Relaxed structures: ZrTi5N6

Films of ZrTi5N6 with (100) faces were cut to different thicknesses. Each has the bulk's composition, and bare surfaces. The in-plane lattice was held at the bulk's, and all atoms relaxed.

ZrTi5N6 (C2/m), relaxed in PBE (VASP):
{"group": "C2/m", "cell": {"a": 13.326, "b": 3.052, "c": 6.106, "beta": 103.28}, "sites": [["N", "4i", 0.0004, 0.5, 0.7623], ["N", "4i", 0.166, 0, 0.083], ["N", "4i", 0.1705, 0, 0.5854], ["Ti", "2a", 0, 0, 0], ["Ti", "4i", 0.1704, 0.5, 0.3291], ["Ti", "4i", 0.1707, 0.5, 0.8414], ["Zr", "2c", 0, 0, 0.5]]}

The (100) surface of ZrTi5N6 (C2/m), 6.5 Å film, relaxed in PBE (VASP):
12
Lattice="3.0517 0 0 0 6.1059 0 0 0 17.4295" pbc="T T F"
N 1.526 4.583 6.437
N 1.526 1.53 6.498
Ti 0 0.026 6.68
Ti 0 3.034 6.68
N 0 0.081 8.715
Ti 1.526 1.53 8.715
N 0 2.979 8.715
Zr 1.526 4.583 8.715
Ti 0 0.026 10.749
Ti 0 3.034 10.749
N 1.526 1.53 10.931
N 1.526 4.583 10.993

The (100) surface of ZrTi5N6 (C2/m), 13.0 Å film, relaxed in PBE (VASP):
24
Lattice="3.0517 0 0 0 6.1059 0 0 0 23.9147" pbc="T T F"
N 1.526 1.532 6.517
N 1.526 4.587 6.467
Ti 0 0.029 6.676
Ti 0 3.034 6.681
N 0 0.082 8.705
Ti 1.526 1.533 8.738
N 0 2.982 8.711
Zr 1.526 4.585 8.744
Ti 0 0.043 10.889
N 1.526 1.532 10.907
Ti 0 3.02 10.879
N 1.526 4.582 10.961
N 0 0.008 12.954
Ti 1.526 1.57 13.036
N 0 3.057 13.008
Ti 1.526 4.547 13.026
Zr 0 0.005 15.171
N 1.526 1.608 15.204
Ti 0 3.057 15.177
N 1.526 4.508 15.21
Ti 1.526 1.556 17.234
Ti 1.526 4.561 17.238
N 0 0.003 17.447
N 0 3.057 17.398

The (100) surface of ZrTi5N6 (C2/m), 19.5 Å film, relaxed in PBE (VASP):
36
Lattice="3.0517 0 0 0 6.1059 0 0 0 30.4" pbc="T T F"
N 1.526 1.531 6.511
N 1.526 4.584 6.457
Ti 0 0.024 6.657
Ti 0 3.037 6.661
N 0 0.082 8.704
Ti 1.526 1.529 8.717
N 0 2.98 8.709
Zr 1.526 4.585 8.732
Ti 0 0.044 10.909
N 1.526 1.532 10.882
Ti 0 3.02 10.909
N 1.526 4.583 10.943
N 0 0.009 12.98
Ti 1.526 1.569 13.005
N 0 3.059 13.034
Ti 1.526 4.549 13.005
Zr 0 0.007 15.2
N 1.526 1.608 15.195
Ti 0 3.06 15.2
N 1.526 4.512 15.205
N 0 0.005 17.42
Ti 1.526 1.571 17.395
N 0 3.061 17.366
Ti 1.526 4.551 17.395
N 1.526 1.536 19.456
Ti 0 3.099 19.491
N 1.526 4.588 19.517
Ti 0 6.076 19.491
Zr 1.526 1.535 21.668
N 0 3.14 21.691
Ti 1.526 4.59 21.683
N 0 6.038 21.696
Ti 0 3.083 23.739
Ti 0 6.096 23.743
N 1.526 1.536 23.943
N 1.526 4.588 23.889
